Computed properties of Y2CoPd3 (R-3m)

Y2CoPd3 was derived from Y2IrNi3 (R-3m) by replacing Ni by Pd, then replacing Ir by Co.

Method
We optimised the atoms and lattice with plane-wave r2SCAN in our DFT code, keeping the symmetry. For comparison we relaxed it with PBEsol (our DFT code) and the machine-learned potential MACE-MPA-0.

Computing times, on virtual CPUs of a shared AMD EPYC server
Method | k-points | One run
r2SCAN (our DFT code) | 8×8×8 | 76 s on 1 CPU
r2SCAN (GPAW) | 8×8×8 | not given
PBEsol (our DFT code) | 8×8×8 | 42 s on 1 CPU
TASK (VASP) | 8×8×8 | not given
HSE06 (our DFT code) | 7×7×7 | 57 s on 8 CPUs
MACE-MPA-0 | n/a | under 1 s on 1 CPU
One run is the wall time to compute the 6-atom cell from scratch, at fixed geometry with those k-points, plus any analysis of its bands, orbitals and charges, which differs between methods.

r2SCAN tends to overstate a metal's moments. The density of states is a broadened average over interpolated bands, and can be 20% or more from the value at the Fermi level itself. Bulk Y2CoPd3 was computed with parallel spins. At its relaxed geometry under PBEsol, the lower of two antiparallel starts ends within 15 meV per magnetic atom, so the true order is left open. That test may not hold for r2SCAN, which finds much larger moments.

Structure
data_Y2CoPd3
_symmetry_space_group_name_H-M 'R-3m'
_symmetry_Int_Tables_number 166
_cell_length_a 5.448
_cell_length_b 5.448
_cell_length_c 12.637
_cell_angle_alpha 90
_cell_angle_beta 90
_cell_angle_gamma 120
loop_
_atom_site_label
_atom_site_fract_x
_atom_site_fract_y
_atom_site_fract_z
Pd1 0 0.5 0.5
Y1 0 0 0.3725
Co1 0 0 0

Properties
Formation energy (eV/atom): r2SCAN gives −0.618, PBEsol gives −0.622, MACE-MPA-0 gives −0.625
Spin moment per atom (μB): r2SCAN gives 0.20, PBEsol gives 0.13
Volume per atom (Å³): r2SCAN gives 18.04, PBEsol gives 17.28, MACE-MPA-0 gives 18.53
Bulk modulus (GPa): PBEsol gives 133, MACE-MPA-0 gives 110
Density of states at E_F (states/eV per atom): r2SCAN gives 0.52, PBEsol gives 0.85
Shear modulus (GPa): PBEsol gives 50, MACE-MPA-0 gives 43

It has no band gap in r2SCAN. It has none in HSE06 either.

Stability
At 0 K, PBEsol finds no imaginary vibration at the zone centre.